Relaxed structures: In3As2Sb

The As and Sb atoms of In3As2Sb were arranged in different patterns on the sites that they share. All patterns used one cell of 12 atoms with 6 of these sites, and the atoms and the lattice relaxed.

In3As2Sb (Cm), Cm order with 50% unlike pairs, relaxed in PBEsol (VASP):
{"group": "Cm", "cell": {"a": 22.896, "b": 4.41, "c": 7.638, "beta": 109.46}, "sites": [["As", "2a", 0.0011, 0.5, 0.5072], ["As", "2a", 0.1653, 0.5, 0.0022], ["As", "2a", 0.3354, 0.5, 0.4969], ["As", "2a", 0.4996, 0.5, 0.9948], ["In", "2a", 0.0344, 0, 0.3649], ["In", "2a", 0.0424, 0.5, 0.8803], ["In", "2a", 0.2044, 0, 0.8825], ["In", "2a", 0.2126, 0.5, 0.3683], ["In", "2a", 0.3771, 0.5, 0.8617], ["In", "2a", 0.3791, 0, 0.3919], ["Sb", "2a", 0.1645, 0, 0.4953], ["Sb", "2a", 0.3341, 0, 0.0039]]}

In3As2Sb (Cm), Cm order with 44% unlike pairs, relaxed in PBEsol (VASP):
{"group": "Cm", "cell": {"a": 22.902, "b": 4.411, "c": 7.642, "beta": 109.4}, "sites": [["As", "2a", 0.0006, 0.5, 0.4964], ["As", "2a", 0.1645, 0.5, 0.9868], ["As", "2a", 0.3349, 0, 0.0005], ["As", "2a", 0.4996, 0.5, 0.9953], ["In", "2a", 0.0366, 0, 0.3656], ["In", "2a", 0.04, 0.5, 0.8687], ["In", "2a", 0.2049, 0.5, 0.35], ["In", "2a", 0.2113, 0, 0.8872], ["In", "2a", 0.3761, 0.5, 0.883], ["In", "2a", 0.3795, 0, 0.3654], ["Sb", "2a", 0.1653, 0, 0.4982], ["Sb", "2a", 0.3336, 0.5, 0.4951]]}

In3As2Sb (Cm), relaxed in PBEsol (VASP):
{"group": "Cm", "cell": {"a": 7.624, "b": 4.416, "c": 10.814, "beta": 90.12}, "sites": [["As", "2a", 0.3286, 0, 0.6732], ["As", "2a", 0.4955, 0.5, 0.9938], ["In", "2a", 0.1621, 0.5, 0.5966], ["In", "2a", 0.329, 0, 0.9177], ["In", "2a", 0.4961, 0.5, 0.2371], ["Sb", "2a", 0.1624, 0.5, 0.3359]]}
